HfNb3Se8 (Cmmm)

HfNb3Se8 was derived from HfNb3O8 (Cmmm; itself made from NbO2 by substitution) by replacing O by Se.

Method
The geometry is from PBEsol (VASP, 520 eV cutoff) under symmetry constraints. Single-point runs followed with LAK (VASP). Values from the machine-learned potential MACE-MPA-0 follow a separate relaxation.

Computing times, on virtual CPUs of a shared server
Method | k-points | One run
PBEsol (VASP) | 6×6×5 | 3 min on 4 CPUs
LAK (VASP) | 6×6×5 | 4.8 min on 8 CPUs
MACE-MPA-0 | n/a | under 1 s on 1 CPU
One run is the wall time to compute the 12-atom cell from scratch, at fixed geometry with those k-points, plus any analysis of its bands, orbitals and charges, which differs between methods.

A machine-learned potential finds that this structure, once disturbed, distorts and gains at least 22 meV per atom. The density of states is a broadened average over interpolated bands, and can be 20% or more from the value at the Fermi level itself.

Structure
The crystal is orthorhombic (Cmmm). Its primitive cell in extended XYZ format, in Å:
12
Lattice="4.4787 0 4.4855 4.4787 0 -4.4855 0 6.9837 0" pbc="T T T"
Se 4.479 0 -1.88
Se 7.091 1.709 0
Se 4.479 0 1.88
Se 1.866 1.709 0
Se 4.479 3.492 -1.793
Se 7.091 5.275 0
Se 4.479 3.492 1.793
Se 1.866 5.275 0
Nb 4.479 1.656 0
Nb 0 0 0
Nb 4.479 5.327 0
Hf 0 3.492 0

Properties
Method | Formation energy (eV/atom) | Volume per atom (Å³) | Density of states within 0.4 eV of E_F (states/eV per atom)
PBEsol | −0.770 | 23.38 | 0.57
MACE-MPA-0 | −0.752 | 24.50 | n/a
LAK | n/a | n/a | 0.52

It has no band gap in PBEsol, and the states at the Fermi level are mainly Nb d and Se p.

Stability
At 0 K, MACE-MPA-0 finds it unstable against strain.